Relaxed structures: Ag5In2Sn

In Ag5In2Sn, every Ag atom was replaced by Ni, Cu or Au. Each began in the structure of Ag5In2Sn, and the atoms and the lattice relaxed within its symmetry.

Ag5In2Sn (I4/mmm), unstable to distortion according to a learned potential, relaxed in PBEsol (VASP):
{"group": "I4/mmm", "cell": {"a": 7.074, "c": 6.097}, "sites": [["Ag", "2a", 0, 0, 0], ["Ag", "8f", 0.25, 0.25, 0.25], ["In", "4c", 0, 0.5, 0], ["Sn", "2b", 0, 0, 0.5]]}

Ni5In2Sn (I4/mmm), unstable to distortion according to a learned potential, relaxed in PBEsol (VASP):
{"group": "I4/mmm", "cell": {"a": 6.163, "c": 5.807}, "sites": [["In", "4c", 0, 0.5, 0], ["Ni", "2a", 0, 0, 0], ["Ni", "8f", 0.25, 0.25, 0.25], ["Sn", "2b", 0, 0, 0.5]]}

Cu5In2Sn (I4/mmm), unstable to distortion according to a learned potential, relaxed in PBEsol (VASP):
{"group": "I4/mmm", "cell": {"a": 6.545, "c": 5.739}, "sites": [["Cu", "2a", 0, 0, 0], ["Cu", "8f", 0.25, 0.25, 0.25], ["In", "4c", 0, 0.5, 0], ["Sn", "2b", 0, 0, 0.5]]}

Au5In2Sn (I4/mmm), unstable to distortion according to a learned potential, relaxed in PBEsol (VASP):
{"group": "I4/mmm", "cell": {"a": 7.352, "c": 5.746}, "sites": [["Au", "2a", 0, 0, 0], ["Au", "8f", 0.25, 0.25, 0.25], ["In", "4c", 0, 0.5, 0], ["Sn", "2b", 0, 0, 0.5]]}

Cu5In2Sn (I4/mmm), held on the lattice of Ag5In2Sn, relaxed in r2SCAN (VASP):
{"group": "I4/mmm", "cell": {"a": 7.189, "c": 6.125}, "sites": [["Cu", "2a", 0, 0, 0], ["Cu", "8f", 0.25, 0.25, 0.25], ["In", "4c", 0, 0.5, 0], ["Sn", "2b", 0, 0, 0.5]]}

Cu5In2Sn (I4/mmm), held on the lattice of Ag5In2Sn, relaxed in PBEsol (VASP):
{"group": "I4/mmm", "cell": {"a": 7.075, "c": 6.097}, "sites": [["Cu", "2a", 0, 0, 0], ["Cu", "8f", 0.25, 0.25, 0.25], ["In", "4c", 0, 0.5, 0], ["Sn", "2b", 0, 0, 0.5]]}
